Relaxed structures: Pd2AuTl

In Pd2AuTl, every Tl atom was replaced by Mg, Ga or In. Each began in the structure of Pd2AuTl, and the atoms and the lattice relaxed within its symmetry.

Pd2AuMg (P42/mmc), relaxed in PBEsol (VASP):
{"group": "P4_2/mmc", "cell": {"a": 6.428, "c": 6.037}, "sites": [["Au", "2a", 0, 0, 0], ["Au", "2c", 0, 0.5, 0], ["Mg", "2b", 0.5, 0.5, 0], ["Mg", "2d", 0, 0.5, 0.5], ["Pd", "8n", 0.2559, 0.2559, 0.25]]}

Pd2AuGa (P42/mmc), unstable to distortion according to a learned potential, relaxed in PBEsol (VASP):
{"group": "P4_2/mmc", "cell": {"a": 6.5, "c": 5.712}, "sites": [["Au", "2a", 0, 0, 0], ["Au", "2c", 0, 0.5, 0], ["Ga", "2b", 0.5, 0.5, 0], ["Ga", "2d", 0, 0.5, 0.5], ["Pd", "8n", 0.267, 0.267, 0.25]]}

Pd2AuIn (P42/mmc), relaxed in PBEsol (VASP):
{"group": "P4_2/mmc", "cell": {"a": 6.613, "c": 5.988}, "sites": [["Au", "2a", 0, 0, 0], ["Au", "2c", 0, 0.5, 0], ["In", "2b", 0.5, 0.5, 0], ["In", "2d", 0, 0.5, 0.5], ["Pd", "8n", 0.253, 0.253, 0.25]]}

Pd2AuMg (P42/mmc), held on the lattice of Pd2AuTl, relaxed in r2SCAN (VASP):
{"group": "P4_2/mmc", "cell": {"a": 6.752, "c": 6.122}, "sites": [["Au", "2a", 0, 0, 0], ["Au", "2c", 0, 0.5, 0], ["Mg", "2b", 0.5, 0.5, 0], ["Mg", "2d", 0, 0.5, 0.5], ["Pd", "8n", 0.2562, 0.2562, 0.25]]}

Pd2AuMg (P42/mmc), held on the lattice of Pd2AuTl, relaxed in PBEsol (VASP):
{"group": "P4_2/mmc", "cell": {"a": 6.683, "c": 6.05}, "sites": [["Au", "2a", 0, 0, 0], ["Au", "2c", 0, 0.5, 0], ["Mg", "2b", 0.5, 0.5, 0], ["Mg", "2d", 0, 0.5, 0.5], ["Pd", "8n", 0.2535, 0.2535, 0.25]]}
